Computed properties of ZrRu2N3 (I4/mmm)

ZrRu2N3 was modelled from ZrTi2N3 (I4/mmm; itself made from TiN by substitution) by replacing Ti by Ru.

Structure relaxed by PBEsol in the program VASP. Also run on that structure: rSCAN (VASP) and PBE (Quantum ESPRESSO).

Computing times, on virtual CPUs of a shared server
Method | k-points | One run
PBEsol (VASP) | 12×12×12 | not given
PBE (Quantum ESPRESSO) | 12×12×12 | 2.3 min on 6 CPUs
rSCAN (VASP) | 12×12×12 | not given
One run is the wall time to compute the 6-atom cell from scratch, at fixed geometry with those k-points, plus any analysis of its bands, orbitals and charges, which differs between methods.

A machine-learned potential finds that this structure, once disturbed, distorts and gains at least 111 meV per atom. The density of states is a broadened average over interpolated bands, and can be 20% or more from the value at the Fermi level itself. Bulk ZrRu2N3 was computed with parallel spins. At its relaxed geometry under PBEsol, one antiparallel start ends about 15 meV per magnetic atom higher, and no other order was tried.

The crystal is tetragonal (I4/mmm). Its primitive cell in POSCAR format:
ZrRu2N3
1.0
0 -3.0523 0
-3.0523 0 0
-1.5262 1.5262 -6.6428
N Ru Zr
3 2 1
Direct
0.8163 0.1837 0.6325
0.1837 0.8163 0.3675
0.5 0.5 0
0.3381 0.6619 0.6763
0.6619 0.3381 0.3237
0 0 0

Method | Formation energy (eV/atom) | Spin moment per atom (μB) | Volume per atom (Å³) | Density of states at E_F (states/eV per atom)
PBEsol | −0.274 | 0.20 | 10.31 | 0.60
rSCAN | n/a | 0.24 | n/a | 0.32
PBE | n/a | 0.21 | n/a | 0.52

It has no band gap in PBEsol, and the states at the Fermi level are mainly Ru d. The machine-learned potential SevenNet-0 has no result, as it relaxes the crystal to another structure.